Relaxed structures: InGa5N6

Films of InGa5N6 with (10-10) faces were cut to different thicknesses. Each has the bulk's composition, and bare surfaces. Indices refer to the conventional cell of the ordered crystal (P31m). On the hexagonal axes of the simpler crystal in which Ga and In aren't told apart, (10-10) is of the type {11-20}. The in-plane lattice was held at the bulk's, and all atoms relaxed.

The (10-10) surface of InGa5N6 (P31m), 4.9 Å film, relaxed in PBEsol (VASP):
12
Lattice="5.6133 0 0 0 5.2644 0 0 0 16.4993" pbc="T T F"
N 4.703 0.721 6.446
N 0.965 3.356 6.654
Ga 4.928 2.511 6.794
Ga 0.717 5.171 6.789
In 3.707 0.037 8.25
N 1.719 0.731 8.25
Ga 1.872 2.679 8.25
N 3.757 3.149 8.25
Ga 4.928 2.511 9.705
Ga 0.717 5.171 9.71
N 0.965 3.356 9.845
N 4.703 0.721 10.053

The (10-10) surface of InGa5N6 (P31m), 9.7 Å film, relaxed in PBEsol (VASP):
24
Lattice="5.6133 0 0 0 5.2644 0 0 0 21.3609" pbc="T T F"
N 4.72 0.714 6.417
N 0.935 3.35 6.713
Ga 4.912 2.49 6.847
Ga 0.719 5.165 6.823
In 3.72 0.011 8.162
N 1.728 0.707 8.234
Ga 1.858 2.648 8.238
N 3.746 3.127 8.257
Ga 0.935 0.009 9.892
Ga 4.716 2.633 9.921
N 0.952 3.311 9.886
N 4.741 0.685 9.969
N 1.935 0.685 11.392
Ga 1.909 2.633 11.439
Ga 3.742 0.009 11.469
N 3.758 3.311 11.475
N 4.534 0.707 13.127
Ga 4.665 2.648 13.123
N 0.939 3.127 13.104
In 0.913 0.011 13.198
Ga 2.105 2.49 14.513
Ga 3.525 5.165 14.538
N 3.741 3.35 14.648
N 1.913 0.714 14.944

The (10-10) surface of InGa5N6 (P31m), 14.6 Å film, relaxed in PBEsol (VASP):
36
Lattice="5.6133 0 0 0 5.2644 0 0 0 26.2225" pbc="T T F"
N 4.713 0.713 6.413
N 0.928 3.347 6.717
Ga 0.714 5.163 6.812
Ga 4.906 2.487 6.855
In 3.718 0.007 8.161
N 1.726 0.704 8.219
Ga 1.853 2.645 8.243
N 3.741 3.123 8.269
Ga 0.933 0.002 9.87
Ga 4.713 2.626 9.932
N 0.949 3.305 9.893
N 4.742 0.677 9.964
N 1.95 0.686 11.355
Ga 3.75 0.005 11.476
Ga 1.901 2.63 11.461
N 3.75 3.305 11.498
In 0.943 0.01 13.111
N 4.532 0.682 13.111
Ga 4.648 2.626 13.111
N 0.945 3.112 13.111
Ga 3.75 0.005 14.747
N 3.75 3.305 14.724
Ga 1.901 2.63 14.762
N 1.95 0.686 14.867
N 4.742 0.677 16.258
Ga 4.713 2.626 16.291
N 0.949 3.305 16.33
Ga 0.933 0.002 16.352
N 1.726 0.704 18.003
Ga 1.853 2.645 17.979
N 3.741 3.123 17.953
In 3.718 0.007 18.062
Ga 4.906 2.487 19.368
Ga 0.714 5.163 19.411
N 0.928 3.347 19.506
N 4.713 0.713 19.809
